Relaxed structures: In2Ga2PAs3

In In2Ga2PAs3, every P atom was replaced by N or Sb. Each began in the structure of In2Ga2PAs3, and the atoms and the lattice relaxed within its symmetry.

In2Ga2PAs3 (P3m1), relaxed in r2SCAN (our DFT code):
{"group": "P3m1", "cell": {"a": 4.11, "c": 13.631}, "sites": [["As", "1a", 0, 0, 0.4442], ["As", "1c", "2/3", "1/3", 0.1762], ["As", "1c", "2/3", "1/3", 0.6819], ["Ga", "1c", "2/3", "1/3", 0.5019], ["Ga", "1c", "2/3", "1/3", 0.9961], ["In", "1a", 0, 0, 0.2503], ["In", "1a", 0, 0, 0.7562], ["P", "1a", 0, 0, 0.9443]]}

In2Ga2PAs3 (P3m1), relaxed in PBEsol (our DFT code):
{"group": "P3m1", "cell": {"a": 4.098, "c": 13.586}, "sites": [["As", "1a", 0, 0, 0.4442], ["As", "1c", "2/3", "1/3", 0.176], ["As", "1c", "2/3", "1/3", 0.6821], ["Ga", "1c", "2/3", "1/3", 0.5017], ["Ga", "1c", "2/3", "1/3", 0.9955], ["In", "1a", 0, 0, 0.2503], ["In", "1a", 0, 0, 0.7567], ["P", "1a", 0, 0, 0.9445]]}

In2Ga2PAs3 (P3m1), relaxed in SOGGA (VASP):
{"group": "P3m1", "cell": {"a": 4.083, "c": 13.541}, "sites": [["As", "1a", 0, 0, 0.4443], ["As", "1c", "2/3", "1/3", 0.1758], ["As", "1c", "2/3", "1/3", 0.682], ["Ga", "1c", "2/3", "1/3", 0.5017], ["Ga", "1c", "2/3", "1/3", 0.9952], ["In", "1a", 0, 0, 0.2504], ["In", "1a", 0, 0, 0.757], ["P", "1a", 0, 0, 0.9447]]}

In2Ga2PAs3 (P3m1), relaxed in HISS+SOC (our DFT code):
{"group": "P3m1", "cell": {"a": 4.085, "c": 13.534}, "sites": [["As", "1a", 0, 0, 0.444], ["As", "1c", "2/3", "1/3", 0.1766], ["As", "1c", "2/3", "1/3", 0.6823], ["Ga", "1c", "2/3", "1/3", 0.5019], ["Ga", "1c", "2/3", "1/3", 0.996], ["In", "1a", 0, 0, 0.2501], ["In", "1a", 0, 0, 0.7561], ["P", "1a", 0, 0, 0.944]]}

In2Ga2NAs3 (P3m1), unstable to distortion according to a learned potential, relaxed in HSE06 (our DFT code):
{"group": "P3m1", "cell": {"a": 3.979, "c": 13.189}, "sites": [["As", "1a", 0, 0, 0.4443], ["As", "1c", "2/3", "1/3", 0.1626], ["As", "1c", "2/3", "1/3", 0.6933], ["Ga", "1c", "2/3", "1/3", 0.5082], ["Ga", "1c", "2/3", "1/3", 0.977], ["In", "1a", 0, 0, 0.2447], ["In", "1a", 0, 0, 0.7789], ["N", "1a", 0, 0, 0.9419]]}

In2Ga2NAs3 (P3m1), unstable to distortion according to a learned potential, relaxed in LDA (CP2K):
{"group": "P3m1", "cell": {"a": 3.925, "c": 13.15}, "sites": [["As", "1a", 0, 0, 0.4444], ["As", "1c", "2/3", "1/3", 0.1616], ["As", "1c", "2/3", "1/3", 0.6923], ["Ga", "1c", "2/3", "1/3", 0.5084], ["Ga", "1c", "2/3", "1/3", 0.9756], ["In", "1a", 0, 0, 0.246], ["In", "1a", 0, 0, 0.78], ["N", "1a", 0, 0, 0.9427]]}

In2Ga2SbAs3 (P3m1), relaxed in r2SCAN (our DFT code):
{"group": "P3m1", "cell": {"a": 4.236, "c": 13.983}, "sites": [["As", "1a", 0, 0, 0.4438], ["As", "1c", "2/3", "1/3", 0.1867], ["As", "1c", "2/3", "1/3", 0.6738], ["Ga", "1c", "2/3", "1/3", 0.0109], ["Ga", "1c", "2/3", "1/3", 0.4974], ["In", "1a", 0, 0, 0.2539], ["In", "1a", 0, 0, 0.741], ["Sb", "1a", 0, 0, 0.9436]]}

In2Ga2SbAs3 (P3m1), relaxed in PBEsol (our DFT code):
{"group": "P3m1", "cell": {"a": 4.222, "c": 13.928}, "sites": [["As", "1a", 0, 0, 0.4442], ["As", "1c", "2/3", "1/3", 0.1869], ["As", "1c", "2/3", "1/3", 0.6739], ["Ga", "1c", "2/3", "1/3", 0.0108], ["Ga", "1c", "2/3", "1/3", 0.4968], ["In", "1a", 0, 0, 0.2543], ["In", "1a", 0, 0, 0.7409], ["Sb", "1a", 0, 0, 0.9433]]}

In2Ga2SbAs3 (P3m1), relaxed in SOGGA (VASP):
{"group": "P3m1", "cell": {"a": 4.208, "c": 13.878}, "sites": [["As", "1a", 0, 0, 0.4443], ["As", "1c", "2/3", "1/3", 0.187], ["As", "1c", "2/3", "1/3", 0.6737], ["Ga", "1c", "2/3", "1/3", 0.0109], ["Ga", "1c", "2/3", "1/3", 0.4966], ["In", "1a", 0, 0, 0.2544], ["In", "1a", 0, 0, 0.7409], ["Sb", "1a", 0, 0, 0.9432]]}

In2Ga2SbAs3 (P3m1), relaxed in HSE06 (our DFT code):
{"group": "P3m1", "cell": {"a": 4.241, "c": 13.978}, "sites": [["As", "1a", 0, 0, 0.4436], ["As", "1c", "2/3", "1/3", 0.187], ["As", "1c", "2/3", "1/3", 0.6743], ["Ga", "1c", "2/3", "1/3", 0.0106], ["Ga", "1c", "2/3", "1/3", 0.4973], ["In", "1a", 0, 0, 0.2537], ["In", "1a", 0, 0, 0.741], ["Sb", "1a", 0, 0, 0.9434]]}

In2Ga2SbAs3 (P3m1), relaxed in HISS+SOC (our DFT code):
{"group": "P3m1", "cell": {"a": 4.208, "c": 13.88}, "sites": [["As", "1a", 0, 0, 0.4436], ["As", "1c", "2/3", "1/3", 0.1869], ["As", "1c", "2/3", "1/3", 0.6743], ["Ga", "1c", "2/3", "1/3", 0.0106], ["Ga", "1c", "2/3", "1/3", 0.4974], ["In", "1a", 0, 0, 0.2538], ["In", "1a", 0, 0, 0.741], ["Sb", "1a", 0, 0, 0.9433]]}

In2Ga2SbAs3 (P3m1), relaxed in LDA (CP2K):
{"group": "P3m1", "cell": {"a": 4.191, "c": 13.833}, "sites": [["As", "1a", 0, 0, 0.4442], ["As", "1c", "2/3", "1/3", 0.1867], ["As", "1c", "2/3", "1/3", 0.674], ["Ga", "1c", "2/3", "1/3", 0.0103], ["Ga", "1c", "2/3", "1/3", 0.4969], ["In", "1a", 0, 0, 0.2543], ["In", "1a", 0, 0, 0.7413], ["Sb", "1a", 0, 0, 0.9434]]}
